Relaxed structures: La2Ag3Zn4In

One point defect at a time was put into La2Ag3Zn4In: La-on-Zn antisite (site 1 of 3); Ag vacancy (4-fold site). The perfect cell has 30 atoms. Its lattice was held, and the atoms relaxed.

La2Ag3Zn4In (P-4m2), relaxed in r2SCAN:
{"group": "P-4m2", "cell": {"a": 4.393, "c": 11.101}, "sites": [["Ag", "1a", 0, 0, 0], ["Ag", "2g", 0, 0.5, 0.3719], ["In", "1b", 0.5, 0.5, 0], ["La", "2g", 0, 0.5, 0.7432], ["Zn", "1c", 0.5, 0.5, 0.5], ["Zn", "1d", 0, 0, 0.5], ["Zn", "2g", 0, 0.5, 0.1414]]}

La2Ag3Zn4In (P-4m2), relaxed in PBEsol:
{"group": "P-4m2", "cell": {"a": 4.317, "c": 11.125}, "sites": [["Ag", "1a", 0, 0, 0], ["Ag", "2g", 0, 0.5, 0.37], ["In", "1b", 0.5, 0.5, 0], ["La", "2g", 0, 0.5, 0.7425], ["Zn", "1c", 0.5, 0.5, 0.5], ["Zn", "1d", 0, 0, 0.5], ["Zn", "2g", 0, 0.5, 0.1424]]}

A neutral La-on-Zn antisite (site 1 of 3) in La2Ag3Zn4In (P-4m2), 30-atom cell, relaxed in r2SCAN:
{"group": "C222", "cell": {"a": 6.212, "b": 18.637, "c": 11.101}, "sites": [["Ag", "2a", 0, 0, 0], ["Ag", "4g", 0, 0.3339, 0], ["Ag", "4k", 0.25, 0.25, 0.3626], ["Ag", "8l", 0.225, 0.0937, 0.6378], ["In", "2b", 0, 0.5, 0], ["In", "4g", 0, 0.1663, 0], ["La", "2c", 0, 0.5, 0.5], ["La", "4k", 0.25, 0.25, 0.7503], ["La", "8l", 0.244, 0.0859, 0.2433], ["Zn", "2d", 0, 0, 0.5], ["Zn", "4h", 0, 0.175, 0.5], ["Zn", "4h", 0, 0.328, 0.5], ["Zn", "4k", 0.25, 0.25, 0.135], ["Zn", "8l", 0.2475, 0.418, 0.8628]]}

A neutral La-on-Zn antisite (site 1 of 3) in La2Ag3Zn4In (P-4m2), 30-atom cell, relaxed in PBEsol:
{"group": "C222", "cell": {"a": 6.106, "b": 18.318, "c": 11.125}, "sites": [["Ag", "2a", 0, 0, 0], ["Ag", "4g", 0, 0.3334, 0], ["Ag", "4k", 0.25, 0.25, 0.362], ["Ag", "8l", 0.2263, 0.0929, 0.64], ["In", "2b", 0, 0.5, 0], ["In", "4g", 0, 0.1667, 0], ["La", "2c", 0, 0.5, 0.5], ["La", "4k", 0.25, 0.25, 0.7491], ["La", "8l", 0.2465, 0.0854, 0.2437], ["Zn", "2d", 0, 0, 0.5], ["Zn", "4h", 0, 0.1733, 0.5], ["Zn", "4h", 0, 0.3282, 0.5], ["Zn", "4k", 0.25, 0.25, 0.137], ["Zn", "8l", 0.2479, 0.4179, 0.8627]]}

A neutral Ag vacancy (4-fold site) in La2Ag3Zn4In (P-4m2), 30-atom cell, relaxed in r2SCAN:
{"group": "C222", "cell": {"a": 6.212, "b": 18.637, "c": 11.101}, "sites": [["Ag", "4g", 0, 0.3278, 0], ["Ag", "4k", 0.25, 0.25, 0.3911], ["Ag", "8l", 0.2478, 0.0778, 0.6398], ["In", "2b", 0, 0.5, 0], ["In", "4g", 0, 0.1736, 0], ["La", "4k", 0.25, 0.25, 0.7273], ["La", "8l", 0.2469, 0.4165, 0.2484], ["Zn", "2c", 0, 0.5, 0.5], ["Zn", "2d", 0, 0, 0.5], ["Zn", "4h", 0, 0.1548, 0.5], ["Zn", "4h", 0, 0.3459, 0.5], ["Zn", "4k", 0.25, 0.25, 0.156], ["Zn", "8l", 0.2487, 0.0861, 0.8696]]}

A neutral Ag vacancy (4-fold site) in La2Ag3Zn4In (P-4m2), 30-atom cell, relaxed in PBEsol:
{"group": "C222", "cell": {"a": 6.106, "b": 18.318, "c": 11.125}, "sites": [["Ag", "4g", 0, 0.3296, 0], ["Ag", "4k", 0.25, 0.25, 0.388], ["Ag", "8l", 0.247, 0.0779, 0.6405], ["In", "2b", 0, 0.5, 0], ["In", "4g", 0, 0.1742, 0], ["La", "4k", 0.25, 0.25, 0.7262], ["La", "8l", 0.2444, 0.4159, 0.251], ["Zn", "2c", 0, 0.5, 0.5], ["Zn", "2d", 0, 0, 0.5], ["Zn", "4h", 0, 0.1556, 0.5], ["Zn", "4h", 0, 0.3451, 0.5], ["Zn", "4k", 0.25, 0.25, 0.1562], ["Zn", "8l", 0.2446, 0.0851, 0.8677]]}
